Relaxed structures: Nb2Au3

In Nb2Au3, every Nb atom was replaced by V or Ta. Each began in the structure of Nb2Au3, and the atoms and the lattice relaxed within its symmetry.

Nb2Au3 (I4/mmm), relaxed in r2SCAN (VASP):
{"group": "I4/mmm", "cell": {"a": 2.902, "c": 20.692}, "sites": [["Au", "2a", 0, 0, 0], ["Au", "4e", 0, 0, 0.1973], ["Nb", "4e", 0, 0, 0.3999]]}

Nb2Au3 (I4/mmm), relaxed in r2SCAN-L (VASP):
{"group": "I4/mmm", "cell": {"a": 2.918, "c": 20.825}, "sites": [["Au", "2a", 0, 0, 0], ["Au", "4e", 0, 0, 0.1969], ["Nb", "4e", 0, 0, 0.4002]]}

V2Au3 (I4/mmm), relaxed in PBEsol (VASP):
{"group": "I4/mmm", "cell": {"a": 2.778, "c": 19.855}, "sites": [["Au", "2a", 0, 0, 0], ["Au", "4e", 0, 0, 0.1932], ["V", "4e", 0, 0, 0.4013]]}

V2Au3 (I4/mmm), relaxed in r2SCAN-L (VASP):
{"group": "I4/mmm", "cell": {"a": 2.822, "c": 20.135}, "sites": [["Au", "2a", 0, 0, 0], ["Au", "4e", 0, 0, 0.1923], ["V", "4e", 0, 0, 0.402]]}

Ta2Au3 (I4/mmm), relaxed in PBEsol (VASP):
{"group": "I4/mmm", "cell": {"a": 2.89, "c": 20.331}, "sites": [["Au", "2a", 0, 0, 0], ["Au", "4e", 0, 0, 0.1973], ["Ta", "4e", 0, 0, 0.3998]]}

Ta2Au3 (I4/mmm), relaxed in r2SCAN-L (VASP):
{"group": "I4/mmm", "cell": {"a": 2.923, "c": 20.709}, "sites": [["Au", "2a", 0, 0, 0], ["Au", "4e", 0, 0, 0.1966], ["Ta", "4e", 0, 0, 0.4002]]}

V2Au3 (I4/mmm), held on the lattice of Nb2Au3, relaxed in r2SCAN (VASP):
{"group": "I4/mmm", "cell": {"a": 2.902, "c": 20.692}, "sites": [["Au", "2a", 0, 0, 0], ["Au", "4e", 0, 0, 0.1888], ["V", "4e", 0, 0, 0.4032]]}

V2Au3 (I4/mmm), held on the lattice of Nb2Au3, relaxed in PBEsol (VASP):
{"group": "I4/mmm", "cell": {"a": 2.871, "c": 20.552}, "sites": [["Au", "2a", 0, 0, 0], ["Au", "4e", 0, 0, 0.1905], ["V", "4e", 0, 0, 0.4021]]}

V2Au3 (I4/mmm), held on the lattice of Nb2Au3, relaxed in r2SCAN-L (VASP):
{"group": "I4/mmm", "cell": {"a": 2.918, "c": 20.827}, "sites": [["Au", "2a", 0, 0, 0], ["Au", "4e", 0, 0, 0.188], ["V", "4e", 0, 0, 0.4037]]}
